Relaxed structures: Au2O3

In Au2O3, every Au atom was replaced by Sc, In or Bi. Each began in the structure of Au2O3, and the atoms and the lattice relaxed within its symmetry.

Sc2O3 (Fdd2), relaxed in PBEsol (VASP):
{"group": "Fdd2", "cell": {"a": 9.985, "b": 14.502, "c": 3.033}, "sites": [["O", "8a", 0, 0, 0.2725], ["O", "16b", 0.0207, 0.1732, 0.9747], ["Sc", "16b", 0.1184, 0.3059, 0.9855]]}

In2O3 (Fdd2), relaxed in PBEsol (VASP):
{"group": "Fdd2", "cell": {"a": 10.345, "b": 14.947, "c": 3.17}, "sites": [["In", "16b", 0.1196, 0.1941, 0.5119], ["O", "8a", 0, 0, 0.7106], ["O", "16b", 0.0204, 0.3282, 0.5363]]}

Bi2O3 (Fdd2), relaxed in PBEsol (VASP):
{"group": "Fdd2", "cell": {"a": 10.811, "b": 17.031, "c": 3.574}, "sites": [["Bi", "16b", 0.1157, 0.1959, 0.4638], ["O", "8a", 0, 0, 0.8214], ["O", "16b", 0.0272, 0.3145, 0.529]]}

Sc2O3 (Fdd2), held on the lattice of Au2O3, relaxed in PBEsol (VASP):
{"group": "Fdd2", "cell": {"a": 10.47, "b": 12.815, "c": 3.91}, "sites": [["O", "8a", 0, 0, 0.5091], ["O", "16b", 0.0045, 0.3244, 0.5774], ["Sc", "16b", 0.0912, 0.1804, 0.5716]]}
